Trigonal SrCo2Ti2O8 from first principles

The starting structure is that of BaNi2V2O8 (R-3), with Ni replaced by Co, V replaced by Ti, and Ba replaced by Sr.

Method
VASP relaxed the atoms and the lattice in PBE+U, with PBE PAW potentials (O, Ti_pv, Co, Sr_sv), a 520 eV cutoff, Gaussian smearing of 0.05 eV, U = 3.32 eV on Co d and 6×6×6 k-points along the computed cell's own vectors. r2SCAN was run once at that geometry, with no U, from the same starting spins. The spins are collinear and spin–orbit coupling is left out, so no moment has an orbital part. An atom's moment is the part within a sphere round it, so the atoms' moments needn't add up to the cell's.

Computing times, on virtual CPUs of a shared server
Method | k-points | Work | Runs | Total CPU time
PBE+U (VASP) | 6×6×6 | 1 cell of 13 atoms, relaxed | 21 | 17 h
r2SCAN (VASP) | 6×6×6 | 1 cell of 13 atoms, fixed geometry | 1 | 35 min
A total includes any relaxation, mostly from another method's geometry, and further runs for band edges, spin states, other properties or references, whose cells and meshes can differ.

The PBE+U formation energy is against the pure elements, each relaxed by the same method but with no U on Co. It includes the fitted corrections of Wang et al. (2021) that the Materials Project uses: −0.687 eV for each O and −1.638 eV for each Co. In a test on known compounds, such values lay typically 0.05 eV per atom from measured enthalpies, and over 0.18 in one case of ten. It doesn't show whether the crystal is stable against other compounds.

Results
Property | Method and value
Net spin moment of the 13-atom cell | PBE+U gives 0.00 μB, r2SCAN gives 0.00 μB
Formation energy | PBE+U gives −2.560 eV/atom
Volume | PBE+U gives 12.43 Å³ per atom

In PBE+U the state given has no atom with a moment of 0.1 μB or more, and a gap at the computed k-points. Its spins started with sizes of 0.6 μB on Ti and 0.6 μB on Co. The crystal was first relaxed from a start with parallel spins, and two other patterns of signs were then tried at that geometry. Both ended with much the same moments as the first. An order that wasn't tried may lie lower. The same was done from high starting moments on Co, which ended 58 meV per atom higher, with up to 2.1 μB on Co. The relaxation kept the symmetry of the atoms and their starting spins. Any distortions of under 0.02 Å were then averaged out.

Structure
The crystal is trigonal, R-3 (No. 148, hexagonal axes), with a = 4.928 Å, c = 23.048 Å. These and the sites are of the conventional cell, and the computed one has 13 atoms.

Element | Site | Position | Spin moment in PBE+U (μB) | Spin moment in r2SCAN (μB)
O | 6c | 0, 0, 0.3534 | 0.00 | 0.00
O | 18f | 0.3259, 0.0280, 0.1191 | 0.00 | 0.00
Ti | 6c | 0, 0, 0.4284 | 0.00 | 0.00
Co | 6c | 0, 0, 0.1679 | 0.00 | 0.00
Sr | 3a | 0, 0, 0 | 0.00 | 0.00